Crystal record: Pd4AuSn (C2)

Pd4AuSn was derived from Au5Sn (R32) by replacing 80% of the Au by Ag in an ordered pattern, then replacing Ag by Pd.

The geometry is from r2SCAN (our DFT code, 500 eV cutoff) under symmetry constraints. Values from the hybrid HSE06 (our DFT code), PBEsol (our DFT code) and the machine-learned potential PET-OMat-S follow a separate relaxation.

Computing times, on virtual CPUs of a shared AMD EPYC server
Method | k-points | One run
r2SCAN (our DFT code) | 8×8×8 | 2.6 min on 1 CPU
PBEsol (our DFT code) | 8×8×8 | 68 s on 1 CPU
MS-B86bl (VASP) | 8×8×8 | not given
r2SCAN+SOC (our DFT code) | 8×8×8 | 2.7 min on 2 CPUs
HSE06 (our DFT code) | 7×7×7 | 78 s on 6 CPUs
PET-OMat-S | n/a | under 1 s on 1 CPU
One run is the wall time to compute the 6-atom cell from scratch, at fixed geometry with those k-points, plus any analysis of its bands, orbitals and charges, which differs between methods.

HSE06 tends to make a metal's bands too wide and its moments too large, so a GGA is often nearer to measurement. The density of states is a broadened average over interpolated bands, and can be 20% or more from the value at the Fermi level itself.

Monoclinic, C2 (No. 5), with a = 8.427 Å, b = 4.862 Å, c = 5.599 Å, β = 122.5°
Sn 2b (0, 0.507, 1/2)
Pd 4c (0.165, 0.003, 0.497), 4c (0.168, 0.830, 0.001)
Au 2a (0, 0.327, 0)

Property | Method and value
Formation energy (eV/atom) | r2SCAN gives −0.330, HSE06 gives −0.452, PBEsol gives −0.345, PET-OMat-S gives −0.331
Volume per atom (Å³) | r2SCAN gives 16.12, HSE06 gives 16.10, PBEsol gives 15.74, PET-OMat-S gives 16.58
Bulk modulus (GPa) | PBEsol gives 180, PET-OMat-S gives 143
Density of states within 0.4 eV of E_F (states/eV per atom) | r2SCAN gives 0.48, HSE06 gives 0.34, PBEsol gives 0.54
Shear modulus (GPa) | PBEsol gives 46, PET-OMat-S gives 33
Debye temperature from elasticity (K) | PBEsol gives 252, PET-OMat-S gives 217

It has no band gap in r2SCAN. It has none in HSE06 either.

At 0 K, r2SCAN finds no imaginary vibration at the zone centre.